Relaxed structures from a DFT study of interstitial H in MoS2 (P63/mmc)

They can include metastable forms and reference structures, such as a clean host or a free molecule. Learned potentials proposed many of the starting structures, and made any amorphous part.

A periodic cell (HMo18S36, net moment 1 μB), relaxed in HSE06:
55
Lattice="9.5196 0 0 4.7598 8.2442 0 0 0 12.4361" pbc="T T T"
H 4.742 7.483 0.465
S 4.753 6.544 1.463
S 4.762 0.942 1.578
S 1.597 0.954 1.572
S 7.928 0.953 1.567
S 3.186 3.686 1.593
S 6.34 3.681 1.589
S 9.521 3.676 1.568
S 7.941 6.422 1.564
S 11.097 6.421 1.564
Mo 3.167 1.843 3.116
Mo 6.349 1.841 3.118
Mo 9.517 1.846 3.107
Mo 7.934 4.592 3.101
Mo 11.097 4.593 3.102
Mo 9.516 7.341 3.097
Mo 6.348 7.354 3.082
Mo 12.681 7.356 3.084
Mo 4.762 4.54 3.177
S 1.582 0.92 4.641
S 4.762 0.924 4.643
S 7.939 0.921 4.641
S 9.52 3.679 4.64
S 4.761 6.429 4.609
S 7.931 6.429 4.624
S 11.108 6.428 4.626
S 3.149 3.665 4.668
S 6.374 3.66 4.669
S 3.174 1.843 7.776
S 6.344 1.843 7.776
S 9.519 1.843 7.775
S 4.759 4.59 7.775
S 7.933 4.588 7.776
S 11.104 4.588 7.776
S 6.347 7.338 7.774
S 9.519 7.338 7.774
S 12.69 7.338 7.775
Mo 1.59 0.931 9.307
Mo 4.763 0.929 9.31
Mo 7.935 0.931 9.307
Mo 3.176 3.678 9.31
Mo 6.349 3.678 9.31
Mo 9.523 3.676 9.311
Mo 4.763 6.425 9.306
Mo 7.938 6.423 9.308
Mo 11.106 6.424 9.308
S 3.172 1.842 10.843
S 6.346 1.842 10.843
S 9.519 1.839 10.843
S 4.759 4.591 10.843
S 7.933 4.589 10.845
S 11.105 4.589 10.845
S 6.35 7.339 10.835
S 9.519 7.337 10.842
S 12.687 7.34 10.835

A periodic cell (HMo18S36, charge -1), relaxed in HSE06:
55
Lattice="9.5196 0 0 4.7598 8.2442 0 0 0 12.4361" pbc="T T T"
H 4.743 7.759 0.534
S 4.744 6.623 1.366
S 4.766 0.939 1.591
S 1.602 0.962 1.58
S 7.932 0.953 1.571
S 3.217 3.701 1.615
S 6.305 3.694 1.622
S 9.521 3.67 1.58
S 7.937 6.403 1.571
S 11.094 6.403 1.573
Mo 3.175 1.84 3.134
Mo 6.352 1.834 3.137
Mo 9.52 1.843 3.115
Mo 7.932 4.568 3.117
Mo 11.101 4.568 3.116
Mo 6.322 7.346 3.064
Mo 9.511 7.333 3.102
Mo 12.702 7.343 3.069
Mo 4.763 4.54 3.248
S 1.581 0.903 4.643
S 7.946 0.9 4.642
S 4.762 6.438 4.627
S 7.924 6.418 4.625
S 11.107 6.418 4.626
S 4.765 0.903 4.655
S 3.135 3.65 4.694
S 6.385 3.642 4.692
S 9.521 3.669 4.656
S 3.174 1.839 7.763
S 6.346 1.838 7.763
S 9.518 1.837 7.763
S 4.759 4.585 7.761
S 7.935 4.584 7.765
S 11.102 4.585 7.763
S 6.347 7.332 7.762
S 9.519 7.334 7.761
S 12.69 7.332 7.763
Mo 1.59 0.925 9.295
Mo 4.763 0.924 9.298
Mo 7.934 0.924 9.298
Mo 3.175 3.674 9.298
Mo 6.349 3.672 9.298
Mo 9.523 3.671 9.3
Mo 4.763 6.419 9.296
Mo 7.939 6.419 9.297
Mo 11.104 6.419 9.297
S 3.173 1.838 10.833
S 6.346 1.838 10.834
S 9.521 1.833 10.833
S 4.759 4.584 10.832
S 7.932 4.585 10.835
S 11.106 4.585 10.836
S 6.352 7.333 10.825
S 9.518 7.334 10.834
S 12.686 7.332 10.826

A periodic cell (HMo18S36, net moment 1 μB), relaxed in HSE06:
55
Lattice="9.5196 0 0 4.7598 8.2442 0 0 0 12.4361" pbc="T T T"
S 1.591 0.916 1.562
S 4.762 0.916 1.562
S 7.934 0.916 1.562
S 3.176 3.666 1.564
S 6.347 3.666 1.565
S 9.521 3.664 1.563
S 4.762 6.411 1.563
S 7.936 6.411 1.564
S 11.107 6.411 1.564
Mo 3.175 1.83 3.095
Mo 6.342 1.83 3.096
Mo 9.518 1.828 3.094
Mo 4.758 4.577 3.099
Mo 7.932 4.575 3.099
Mo 11.104 4.575 3.099
Mo 6.345 7.322 3.096
Mo 9.518 7.325 3.098
Mo 12.691 7.322 3.095
S 1.595 0.914 4.622
S 4.762 0.916 4.63
S 7.931 0.913 4.623
S 3.175 3.664 4.633
S 6.349 3.664 4.633
S 9.522 3.662 4.632
S 4.762 6.412 4.631
S 7.935 6.411 4.632
S 11.108 6.411 4.632
H 9.523 0.769 6.706
S 9.527 1.72 7.704
S 3.186 1.844 7.803
S 6.343 1.843 7.804
S 4.762 4.59 7.807
S 7.942 4.585 7.827
S 11.098 4.58 7.831
S 6.354 7.312 7.806
S 9.522 7.324 7.817
S 12.687 7.313 7.813
Mo 1.601 0.908 9.321
Mo 4.768 0.924 9.337
Mo 7.936 0.911 9.324
Mo 3.188 3.672 9.341
Mo 6.348 3.672 9.34
Mo 4.767 6.42 9.347
Mo 9.521 3.726 9.415
Mo 7.935 6.424 9.356
Mo 11.116 6.423 9.355
S 9.524 1.837 10.849
S 3.175 1.836 10.865
S 6.353 1.836 10.865
S 4.764 4.585 10.88
S 7.91 4.604 10.906
S 11.134 4.598 10.905
S 6.346 7.343 10.88
S 9.521 7.34 10.882
S 12.701 7.343 10.882

A periodic cell (HMo18S36, charge +1), relaxed in DD-RSH-CAM:
55
Lattice="9.5196 0 0 4.7598 8.2442 0 0 0 12.4361" pbc="T T T"
S 1.589 0.899 1.582
S 4.761 0.9 1.583
S 7.933 0.899 1.582
S 3.175 3.648 1.582
S 6.346 3.648 1.582
S 9.521 3.65 1.581
S 4.761 6.395 1.582
S 7.933 6.396 1.583
S 11.108 6.396 1.583
Mo 3.172 1.814 3.116
Mo 6.342 1.814 3.116
Mo 9.517 1.812 3.11
Mo 4.757 4.56 3.117
Mo 7.928 4.56 3.115
Mo 11.106 4.561 3.116
Mo 6.342 7.306 3.116
Mo 9.517 7.308 3.116
Mo 12.691 7.306 3.116
S 1.589 0.899 4.645
S 4.761 0.9 4.648
S 7.933 0.899 4.645
S 3.175 3.648 4.649
S 6.347 3.648 4.65
S 9.521 3.65 4.645
S 4.761 6.394 4.65
S 7.934 6.395 4.649
S 11.108 6.395 4.648
H 9.518 1.807 6.535
S 3.191 1.818 7.791
S 6.334 1.817 7.791
S 4.764 4.565 7.801
S 7.923 4.578 7.785
S 11.12 4.576 7.789
S 6.355 7.294 7.786
S 9.521 7.311 7.793
S 12.689 7.297 7.79
S 9.524 1.814 7.9
Mo 1.636 0.875 9.325
Mo 4.766 0.908 9.328
Mo 7.898 0.878 9.325
Mo 3.177 3.649 9.332
Mo 6.359 3.648 9.332
Mo 9.525 3.702 9.323
Mo 4.767 6.405 9.332
Mo 7.934 6.395 9.327
Mo 11.117 6.395 9.327
S 9.524 1.815 10.823
S 3.183 1.814 10.871
S 6.343 1.813 10.87
S 4.765 4.564 10.864
S 7.935 4.572 10.871
S 11.111 4.569 10.871
S 6.357 7.304 10.872
S 9.521 7.309 10.861
S 12.69 7.306 10.87

A periodic cell (HMo18S36, net moment 1 μB), relaxed in DD-RSH-CAM:
55
Lattice="9.5196 0 0 4.7598 8.2442 0 0 0 12.4361" pbc="T T T"
H 4.742 7.484 0.463
S 4.753 6.544 1.464
S 4.762 0.943 1.578
S 1.597 0.954 1.572
S 7.928 0.953 1.568
S 3.186 3.686 1.594
S 6.34 3.681 1.589
S 9.521 3.676 1.568
S 7.942 6.422 1.564
S 11.097 6.421 1.564
Mo 3.167 1.843 3.116
Mo 6.349 1.841 3.118
Mo 9.517 1.846 3.107
Mo 7.935 4.592 3.1
Mo 11.096 4.593 3.101
Mo 9.516 7.342 3.097
Mo 6.347 7.354 3.081
Mo 12.681 7.356 3.083
Mo 4.762 4.539 3.179
S 1.582 0.92 4.64
S 4.762 0.924 4.643
S 7.94 0.921 4.64
S 9.52 3.679 4.639
S 4.761 6.429 4.608
S 7.931 6.43 4.624
S 11.108 6.429 4.625
S 3.148 3.665 4.668
S 6.376 3.66 4.67
S 3.174 1.843 7.776
S 6.344 1.843 7.776
S 9.518 1.843 7.775
S 4.759 4.589 7.775
S 7.933 4.588 7.777
S 11.104 4.588 7.777
S 6.347 7.337 7.774
S 9.518 7.338 7.774
S 12.69 7.338 7.775
Mo 1.59 0.931 9.307
Mo 4.763 0.929 9.31
Mo 7.936 0.931 9.307
Mo 3.176 3.678 9.31
Mo 6.35 3.678 9.31
Mo 9.523 3.676 9.311
Mo 4.763 6.425 9.306
Mo 7.938 6.423 9.308
Mo 11.106 6.424 9.308
S 3.172 1.841 10.843
S 6.345 1.842 10.843
S 9.519 1.839 10.843
S 4.759 4.59 10.843
S 7.933 4.589 10.845
S 11.105 4.589 10.844
S 6.35 7.339 10.834
S 9.518 7.337 10.842
S 12.687 7.339 10.834

A periodic cell (HMo18S36, charge -1), relaxed in DD-RSH-CAM:
55
Lattice="9.5196 0 0 4.7598 8.2442 0 0 0 12.4361" pbc="T T T"
H 4.71 8.153 0.11
S 1.576 0.915 1.54
S 7.963 0.901 1.527
S 4.756 6.469 1.512
S 4.763 0.923 1.557
S 3.18 3.672 1.557
S 6.34 3.667 1.56
S 9.52 3.671 1.555
S 7.934 6.414 1.556
S 11.101 6.413 1.559
Mo 3.175 1.836 3.1
Mo 6.349 1.831 3.1
Mo 9.519 1.83 3.08
Mo 4.758 4.593 3.103
Mo 7.927 4.579 3.088
Mo 11.105 4.574 3.09
Mo 6.338 7.336 3.078
Mo 9.511 7.332 3.091
Mo 12.698 7.335 3.079
S 1.585 0.921 4.621
S 4.764 0.914 4.629
S 7.942 0.919 4.621
S 3.176 3.674 4.63
S 6.341 3.667 4.624
S 9.519 3.668 4.622
S 4.763 6.427 4.621
S 7.931 6.414 4.622
S 11.104 6.414 4.62
S 3.174 1.832 7.805
S 6.351 1.831 7.803
S 9.517 1.821 7.806
S 4.761 4.58 7.805
S 7.938 4.579 7.802
S 11.103 4.574 7.796
S 6.339 7.327 7.805
S 9.517 7.331 7.796
S 12.696 7.326 7.805
Mo 1.586 0.913 9.346
Mo 4.768 0.916 9.334
Mo 7.939 0.91 9.348
Mo 3.175 3.671 9.336
Mo 6.353 3.667 9.336
Mo 9.523 3.657 9.329
Mo 4.761 6.417 9.347
Mo 7.933 6.416 9.328
Mo 11.106 6.413 9.326
S 3.179 1.833 10.867
S 6.346 1.833 10.869
S 9.522 1.799 10.896
S 4.761 4.574 10.87
S 7.938 4.581 10.865
S 11.103 4.579 10.868
S 6.328 7.339 10.891
S 9.519 7.326 10.869
S 12.703 7.332 10.889

A periodic cell (HMo18S36, net moment 1 μB), relaxed in DD-RSH-CAM:
55
Lattice="9.5196 0 0 4.7598 8.2442 0 0 0 12.4361" pbc="T T T"
S 1.591 0.916 1.562
S 4.762 0.916 1.562
S 7.934 0.916 1.562
S 3.176 3.667 1.564
S 6.348 3.666 1.565
S 9.522 3.664 1.563
S 4.762 6.411 1.563
S 7.936 6.411 1.565
S 11.107 6.411 1.565
Mo 3.174 1.83 3.095
Mo 6.342 1.83 3.096
Mo 9.518 1.828 3.094
Mo 4.758 4.577 3.099
Mo 7.932 4.575 3.099
Mo 11.104 4.575 3.098
Mo 6.345 7.322 3.096
Mo 9.518 7.325 3.098
Mo 12.691 7.322 3.095
S 1.595 0.914 4.622
S 4.763 0.917 4.63
S 7.931 0.913 4.622
S 3.176 3.664 4.632
S 6.349 3.664 4.632
S 9.522 3.662 4.632
S 4.762 6.412 4.631
S 7.936 6.411 4.631
S 11.109 6.411 4.631
H 9.522 0.769 6.704
S 9.527 1.72 7.705
S 3.186 1.844 7.803
S 6.343 1.842 7.804
S 4.762 4.59 7.807
S 7.941 4.585 7.827
S 11.098 4.58 7.832
S 6.354 7.312 7.806
S 9.522 7.323 7.817
S 12.687 7.312 7.813
Mo 1.601 0.908 9.321
Mo 4.768 0.923 9.336
Mo 7.936 0.911 9.323
Mo 3.188 3.672 9.34
Mo 6.347 3.672 9.34
Mo 4.767 6.42 9.347
Mo 9.522 3.727 9.417
Mo 7.935 6.424 9.357
Mo 11.116 6.423 9.356
S 9.524 1.837 10.848
S 3.175 1.836 10.864
S 6.352 1.835 10.864
S 4.764 4.585 10.879
S 7.909 4.604 10.907
S 11.135 4.599 10.906
S 6.345 7.343 10.88
S 9.521 7.34 10.882
S 12.701 7.343 10.882

A periodic cell (HMo18S36, charge -1), relaxed in r2SCAN+rVV10:
55
Lattice="9.5196 0 0 4.7598 8.2442 0 0 0 12.4361" pbc="T T T"
H 4.736 7.751 0.48
S 4.751 6.608 1.343
S 7.939 6.405 1.549
S 4.766 0.939 1.57
S 1.608 0.964 1.56
S 7.926 0.957 1.55
S 3.216 3.703 1.593
S 6.306 3.694 1.598
S 9.521 3.674 1.558
S 11.096 6.407 1.55
Mo 3.178 1.843 3.133
Mo 6.351 1.837 3.138
Mo 9.522 1.844 3.11
Mo 7.927 4.567 3.116
Mo 11.104 4.57 3.114
Mo 6.323 7.344 3.063
Mo 9.513 7.333 3.102
Mo 12.708 7.342 3.064
Mo 4.763 4.545 3.239
S 4.764 6.439 4.645
S 7.926 6.418 4.648
S 11.109 6.42 4.647
S 1.583 0.904 4.66
S 4.766 0.904 4.676
S 7.946 0.901 4.659
S 6.378 3.645 4.712
S 3.141 3.654 4.713
S 9.521 3.671 4.673
S 3.174 1.838 7.747
S 6.345 1.837 7.747
S 9.517 1.835 7.745
S 4.758 4.586 7.746
S 7.935 4.583 7.747
S 11.1 4.583 7.745
S 6.346 7.332 7.745
S 9.518 7.333 7.743
S 12.689 7.332 7.746
Mo 1.589 0.924 9.3
Mo 4.764 0.922 9.302
Mo 7.935 0.924 9.302
Mo 3.173 3.675 9.302
Mo 6.349 3.672 9.302
Mo 9.522 3.668 9.303
Mo 4.762 6.421 9.301
Mo 7.937 6.418 9.298
Mo 11.102 6.417 9.298
S 6.352 7.333 10.849
S 12.683 7.331 10.85
S 3.173 1.838 10.857
S 6.346 1.837 10.858
S 9.52 1.831 10.861
S 4.759 4.583 10.855
S 7.932 4.585 10.859
S 11.105 4.584 10.861
S 9.517 7.332 10.858

A periodic cell (HMo18S36, charge +1), relaxed in HSE06:
55
Lattice="9.5196 0 0 4.7598 8.2442 0 0 0 12.4361" pbc="T T T"
H 4.761 6.437 0.312
S 1.589 0.947 1.573
S 4.758 0.933 1.576
S 7.924 0.949 1.568
S 3.159 3.668 1.572
S 6.356 3.667 1.568
S 9.515 3.679 1.583
S 7.945 6.427 1.574
S 11.088 6.426 1.573
S 4.755 6.429 1.677
Mo 3.163 1.849 3.11
Mo 6.345 1.849 3.11
Mo 9.512 1.839 3.114
Mo 4.755 4.543 3.106
Mo 7.921 4.596 3.114
Mo 11.103 4.595 3.115
Mo 9.514 7.337 3.11
Mo 6.38 7.366 3.108
Mo 12.644 7.369 3.108
S 4.758 0.935 4.644
S 9.514 3.68 4.646
S 4.756 6.429 4.606
S 1.589 0.938 4.653
S 7.922 0.94 4.655
S 3.168 3.675 4.653
S 6.344 3.673 4.654
S 7.936 6.432 4.653
S 11.097 6.431 4.654
S 3.172 1.848 7.8
S 6.346 1.848 7.8
S 9.519 1.849 7.799
S 4.759 4.594 7.799
S 7.933 4.596 7.799
S 11.104 4.596 7.799
S 6.347 7.345 7.799
S 9.519 7.344 7.8
S 12.691 7.345 7.799
Mo 1.588 0.939 9.334
Mo 4.763 0.936 9.334
Mo 7.937 0.939 9.334
Mo 3.173 3.684 9.334
Mo 6.352 3.684 9.333
Mo 9.523 3.684 9.335
Mo 4.762 6.432 9.328
Mo 7.937 6.43 9.334
Mo 11.107 6.43 9.334
S 3.172 1.849 10.867
S 6.346 1.849 10.867
S 9.518 1.851 10.868
S 4.759 4.595 10.863
S 7.933 4.596 10.868
S 11.104 4.596 10.868
S 6.346 7.346 10.863
S 9.518 7.344 10.867
S 12.691 7.346 10.864

A periodic cell (HMo18S36, charge -1), relaxed in DD-RSH-CAM:
55
Lattice="9.5196 0 0 4.7598 8.2442 0 0 0 12.4361" pbc="T T T"
H 4.743 7.759 0.534
S 4.744 6.623 1.366
S 4.766 0.939 1.592
S 1.602 0.962 1.58
S 7.932 0.953 1.571
S 3.217 3.701 1.616
S 6.305 3.694 1.622
S 9.522 3.67 1.581
S 7.938 6.403 1.572
S 11.094 6.403 1.573
Mo 3.175 1.84 3.134
Mo 6.352 1.834 3.137
Mo 9.52 1.843 3.115
Mo 7.932 4.567 3.117
Mo 11.101 4.568 3.116
Mo 6.322 7.345 3.064
Mo 9.511 7.333 3.102
Mo 12.702 7.343 3.069
Mo 4.763 4.54 3.248
S 1.581 0.903 4.642
S 7.946 0.9 4.642
S 4.762 6.438 4.627
S 7.924 6.418 4.625
S 11.107 6.418 4.625
S 4.766 0.904 4.655
S 6.385 3.642 4.692
S 3.135 3.65 4.693
S 9.521 3.669 4.655
S 3.174 1.839 7.763
S 6.346 1.838 7.763
S 9.518 1.837 7.764
S 4.759 4.585 7.762
S 7.935 4.584 7.765
S 11.101 4.585 7.763
S 6.347 7.332 7.763
S 9.519 7.334 7.761
S 12.689 7.332 7.763
Mo 1.59 0.925 9.295
Mo 4.764 0.924 9.298
Mo 7.934 0.924 9.298
Mo 3.175 3.674 9.298
Mo 6.349 3.672 9.298
Mo 9.523 3.671 9.3
Mo 4.763 6.42 9.296
Mo 7.939 6.419 9.297
Mo 11.104 6.419 9.297
S 3.173 1.838 10.832
S 6.346 1.838 10.833
S 9.521 1.833 10.833
S 4.759 4.583 10.831
S 7.932 4.585 10.834
S 11.106 4.585 10.836
S 6.352 7.333 10.824
S 9.518 7.334 10.834
S 12.686 7.332 10.826

A periodic cell (HMo18S36, charge +1), relaxed in DD-RSH-CAM:
55
Lattice="9.5196 0 0 4.7598 8.2442 0 0 0 12.4361" pbc="T T T"
H 4.762 6.437 0.317
S 1.59 0.947 1.572
S 4.758 0.933 1.575
S 7.924 0.95 1.568
S 3.159 3.668 1.571
S 6.356 3.667 1.567
S 9.515 3.679 1.583
S 7.946 6.427 1.573
S 11.088 6.426 1.573
S 4.756 6.43 1.682
Mo 3.162 1.849 3.109
Mo 6.345 1.849 3.109
Mo 9.512 1.839 3.113
Mo 4.754 4.542 3.105
Mo 7.921 4.596 3.114
Mo 11.102 4.595 3.114
Mo 9.514 7.337 3.109
Mo 6.381 7.366 3.107
Mo 12.643 7.369 3.107
S 4.759 0.935 4.643
S 9.514 3.68 4.645
S 4.756 6.429 4.604
S 1.59 0.939 4.652
S 7.922 0.94 4.654
S 3.168 3.675 4.653
S 6.345 3.673 4.654
S 7.937 6.432 4.652
S 11.097 6.431 4.653
S 3.172 1.848 7.801
S 6.346 1.848 7.801
S 9.519 1.849 7.8
S 4.759 4.594 7.799
S 7.933 4.596 7.8
S 11.104 4.596 7.8
S 6.347 7.345 7.8
S 9.519 7.344 7.801
S 12.69 7.345 7.8
Mo 1.588 0.939 9.334
Mo 4.763 0.936 9.334
Mo 7.937 0.939 9.334
Mo 3.173 3.684 9.334
Mo 6.352 3.684 9.333
Mo 9.523 3.684 9.335
Mo 4.763 6.432 9.328
Mo 7.937 6.43 9.334
Mo 11.107 6.43 9.334
S 3.171 1.849 10.866
S 6.346 1.849 10.867
S 9.518 1.85 10.868
S 4.759 4.595 10.863
S 7.933 4.596 10.867
S 11.104 4.596 10.867
S 6.346 7.345 10.863
S 9.518 7.344 10.866
S 12.69 7.346 10.863

A periodic cell (HMo18S36, atomic moments summing to 0.8 μB), relaxed in r2SCAN+rVV10:
55
Lattice="9.5196 0 0 4.7598 8.2442 0 0 0 12.4361" pbc="T T T"
S 1.59 0.907 1.538
S 4.762 0.906 1.536
S 7.933 0.907 1.538
S 3.177 3.657 1.54
S 6.347 3.657 1.54
S 9.522 3.655 1.54
S 4.762 6.402 1.539
S 7.936 6.402 1.541
S 11.106 6.402 1.54
Mo 3.176 1.822 3.091
Mo 6.341 1.822 3.091
Mo 9.518 1.819 3.091
Mo 4.758 4.569 3.096
Mo 7.931 4.567 3.095
Mo 11.105 4.567 3.095
Mo 6.345 7.314 3.092
Mo 9.518 7.317 3.094
Mo 12.691 7.314 3.091
S 1.594 0.906 4.638
S 4.762 0.908 4.648
S 7.929 0.906 4.638
S 6.347 3.656 4.65
S 9.521 3.655 4.649
S 4.761 6.406 4.649
S 7.935 6.403 4.649
S 11.107 6.403 4.648
S 3.175 3.656 4.65
H 9.541 0.752 6.658
S 9.526 1.714 7.669
S 3.18 1.822 7.761
S 6.339 1.821 7.76
S 4.758 4.565 7.766
S 7.94 4.563 7.782
S 11.092 4.558 7.785
S 6.35 7.293 7.765
S 9.516 7.304 7.772
S 12.681 7.29 7.77
Mo 1.593 0.89 9.302
Mo 4.763 0.903 9.315
Mo 7.934 0.891 9.299
Mo 3.176 3.653 9.319
Mo 6.349 3.652 9.318
Mo 4.761 6.397 9.323
Mo 7.931 6.402 9.334
Mo 11.107 6.399 9.331
Mo 9.517 3.692 9.384
S 9.517 1.813 10.85
S 3.171 1.816 10.866
S 6.348 1.815 10.864
S 4.759 4.564 10.876
S 7.914 4.58 10.9
S 11.121 4.575 10.9
S 6.34 7.321 10.877
S 9.516 7.321 10.88
S 12.694 7.321 10.876
